Relaxed structures: KErO2

A uniaxial stress strained KErO2 along [0001]. Positive strain is tensile. The atoms and the rest of the lattice relaxed, so that the only stress is the imposed one.

KErO2 (R-3m), -0.8% uniaxial strain along [0001], spin-polarized, relaxed in PBEsol (VASP) (doubtful: the cells may be in different spin or electronic states, so their differences needn't come from the stated change):
{"group": "R-3m", "cell": {"a": 3.425, "c": 18.258}, "sites": [["Er", "3b", 0, 0, 0.5], ["K", "3a", 0, 0, 0], ["O", "6c", 0, 0, 0.2286]]}

KErO2 (R-3m), +0.8% uniaxial strain along [0001], spin-polarized, relaxed in PBEsol (VASP) (doubtful: the cells may be in different spin or electronic states, so their differences needn't come from the stated change):
{"group": "R-3m", "cell": {"a": 3.419, "c": 18.553}, "sites": [["Er", "3b", 0, 0, 0.5], ["K", "3a", 0, 0, 0], ["O", "6c", 0, 0, 0.2282]]}

KErO2 (R-3m), +1.6% uniaxial strain along [0001], spin-polarized, relaxed in PBEsol (VASP) (doubtful: the cells may be in different spin or electronic states, so their differences needn't come from the stated change):
{"group": "R-3m", "cell": {"a": 3.403, "c": 18.7}, "sites": [["Er", "3b", 0, 0, 0.5], ["K", "3a", 0, 0, 0], ["O", "6c", 0, 0, 0.2282]]}

KErO2 (R-3m), +1.6% uniaxial strain along [0001], other dimensions held, spin-polarized, relaxed in PBEsol (VASP) (doubtful: the cells may be in different spin or electronic states, so their differences needn't come from the stated change):
{"group": "R-3m", "cell": {"a": 3.412, "c": 18.7}, "sites": [["Er", "3b", 0, 0, 0.5], ["K", "3a", 0, 0, 0], ["O", "6c", 0, 0, 0.2281]]}
